Crystal record: Sc3Al3N2O6 (C2/m)

The starting structure is that of Al3NO3 (R-3m), with half of the Al replaced by Sc in one ordered arrangement.

Our DFT code relaxed the cell in r2SCAN, with our DFT code's soft PAW datasets, plane waves to 500 eV, Gaussian smearing of 0.02 eV. That geometry also served for G0W0@HSE06 (VASP). A copy was also relaxed with PBEsol (our DFT code).

Computing times, on virtual CPUs of a shared AMD EPYC server
Method | k-points | One run
r2SCAN (our DFT code) | 5×5×5 | 41 s on 1 CPU
PBEsol (our DFT code) | 5×5×5 | 26 s on 1 CPU
r2SCAN+D3(BJ)-ATM (our DFT code) | 5×5×5 | 22 s on 1 CPU
HSE06 (VASP) | 3×3×3 | not given
DSH (our DFT code) | 3×3×3 | 60 s on 1 CPU
G0W0@HSE06 (VASP) | 3×3×3 | not given
evGW0@r2SCAN (VASP) | 3×3×3 | not given
One run is the wall time to compute the 14-atom cell from scratch, at fixed geometry with those k-points, plus any analysis of its bands, orbitals and charges, which differs between methods. One run of DSH (our DFT code) leaves out the run for its permittivity.

The G0W0@HSE06 gap is rough, as its basis and k-mesh aren't fully converged.

{"space_group": "C2/m (No. 12)", "abc_angstrom": [10.246, 5.928, 6.009], "angles": [90, 124.4, 90], "sites": [["N", "4i", 0.2518, 0, 0.7154], ["O", "8j", 0.0152, 0.2744, 0.2845], ["O", "4i", 0.2672, 0, 0.2891], ["Al", "2d", 0, 0.5, 0.5], ["Al", "4f", 0.25, 0.25, 0.5], ["Sc", "4i", 0.1256, 0, 0.8662], ["Sc", "2b", 0, 0.5, 0]]}

Band gap (eV): r2SCAN gives 3.38, G0W0@HSE06 gives 5.05, PBEsol gives 2.87
Formation energy (eV/atom): r2SCAN gives −2.930, PBEsol gives −2.746
Volume per atom (Å³): r2SCAN gives 10.76, PBEsol gives 10.71
Mean static permittivity: r2SCAN gives 14.0, PBEsol gives 14.6
Bulk modulus (GPa): PBEsol gives 188
Harmonic-mean electron mass (m_e): r2SCAN gives 0.868, PBEsol gives 0.699

In r2SCAN the gap is direct; the valence edge is mainly N p; the conduction edge is mainly Sc d. The self-consistent evGW0@r2SCAN in the program VASP gives a band gap of 5.19 eV.

At 0 K, r2SCAN finds no imaginary vibration at the zone centre.